Relaxed structures: Cu2Bi2O2SSe

In Cu2Bi2O2SSe, every Cu atom was replaced by Li, Ag or Au. Each began in the structure of Cu2Bi2O2SSe, and the atoms and the lattice relaxed within its symmetry.

Cu2Bi2O2SSe (P4mm), relaxed in r2SCAN+rVV10 (our DFT code):
{"group": "P4mm", "cell": {"a": 3.877, "c": 8.75}, "sites": [["Bi", "1a", 0, 0, 0.0001], ["Bi", "1b", 0.5, 0.5, 0.2885], ["Cu", "2c", 0, 0.5, 0.6617], ["O", "2c", 0, 0.5, 0.1413], ["S", "1b", 0.5, 0.5, 0.8132], ["Se", "1a", 0, 0, 0.4751]]}

Cu2Bi2O2SSe (P4mm), relaxed in vdW-DF2 (VASP):
{"group": "P4mm", "cell": {"a": 4.041, "c": 9.32}, "sites": [["Bi", "1a", 0, 0, 0.009], ["Bi", "1b", 0.5, 0.5, 0.2862], ["Cu", "2c", 0, 0.5, 0.6664], ["O", "2c", 0, 0.5, 0.1395], ["S", "1b", 0.5, 0.5, 0.8081], ["Se", "1a", 0, 0, 0.4678]]}

Cu2Bi2O2SSe (P4mm), relaxed in LDA (SIESTA):
{"group": "P4mm", "cell": {"a": 3.88, "c": 8.614}, "sites": [["Bi", "1a", 0, 0, 0.9941], ["Bi", "1b", 0.5, 0.5, 0.2905], ["Cu", "2c", 0, 0.5, 0.6656], ["O", "2c", 0, 0.5, 0.1399], ["S", "1b", 0.5, 0.5, 0.8143], ["Se", "1a", 0, 0, 0.473]]}

Li2Bi2O2SSe (P4mm), relaxed in r2SCAN+rVV10 (our DFT code) (doubtful):
{"group": "P4mm", "cell": {"a": 3.925, "c": 8.757}, "sites": [["Bi", "1a", 0, 0, 0.0036], ["Bi", "1b", 0.5, 0.5, 0.2864], ["Li", "2c", 0, 0.5, 0.6575], ["O", "2c", 0, 0.5, 0.1429], ["S", "1b", 0.5, 0.5, 0.8174], ["Se", "1a", 0, 0, 0.4748]]}

Li2Bi2O2SSe (P4mm), relaxed in vdW-DF2 (VASP):
{"group": "P4mm", "cell": {"a": 4.054, "c": 9.127}, "sites": [["Bi", "1a", 0, 0, 0.0058], ["Bi", "1b", 0.5, 0.5, 0.2862], ["Li", "2c", 0, 0.5, 0.6588], ["O", "2c", 0, 0.5, 0.1427], ["S", "1b", 0.5, 0.5, 0.8091], ["Se", "1a", 0, 0, 0.479]]}

Ag2Bi2O2SSe (P4mm), relaxed in r2SCAN+rVV10 (our DFT code):
{"group": "P4mm", "cell": {"a": 3.951, "c": 9.3}, "sites": [["Ag", "2c", 0, 0.5, 0.6564], ["Bi", "1a", 0, 0, 0.011], ["Bi", "1b", 0.5, 0.5, 0.277], ["O", "2c", 0, 0.5, 0.143], ["S", "1b", 0.5, 0.5, 0.849], ["Se", "1a", 0, 0, 0.4472]]}

Ag2Bi2O2SSe (P4mm), relaxed in vdW-DF2 (VASP):
{"group": "P4mm", "cell": {"a": 4.105, "c": 9.89}, "sites": [["Ag", "2c", 0, 0.5, 0.6567], ["Bi", "1a", 0, 0, 0.0157], ["Bi", "1b", 0.5, 0.5, 0.2726], ["O", "2c", 0, 0.5, 0.1427], ["S", "1b", 0.5, 0.5, 0.8506], ["Se", "1a", 0, 0, 0.4452]]}

Au2Bi2O2SSe (P4mm), unstable to distortion according to a learned potential, relaxed in r2SCAN+rVV10 (our DFT code):
{"group": "P4mm", "cell": {"a": 3.917, "c": 9.459}, "sites": [["Au", "2c", 0, 0.5, 0.6559], ["Bi", "1a", 0, 0, 0.0104], ["Bi", "1b", 0.5, 0.5, 0.2766], ["O", "2c", 0, 0.5, 0.143], ["S", "1b", 0.5, 0.5, 0.8568], ["Se", "1a", 0, 0, 0.4415]]}

Au2Bi2O2SSe (P4mm), unstable to distortion according to a learned potential, relaxed in vdW-DF2 (VASP):
{"group": "P4mm", "cell": {"a": 4.073, "c": 10.134}, "sites": [["Au", "2c", 0, 0.5, 0.6551], ["Bi", "1a", 0, 0, 0.0153], ["Bi", "1b", 0.5, 0.5, 0.2702], ["O", "2c", 0, 0.5, 0.1431], ["S", "1b", 0.5, 0.5, 0.863], ["Se", "1a", 0, 0, 0.4381]]}

Au2Bi2O2SSe (P4mm), unstable to distortion according to a learned potential, relaxed in LDA (SIESTA):
{"group": "P4mm", "cell": {"a": 3.917, "c": 9.283}, "sites": [["Au", "2c", 0, 0.5, 0.6591], ["Bi", "1a", 0, 0, 0.0051], ["Bi", "1b", 0.5, 0.5, 0.2801], ["O", "2c", 0, 0.5, 0.1417], ["S", "1b", 0.5, 0.5, 0.8566], ["Se", "1a", 0, 0, 0.4397]]}
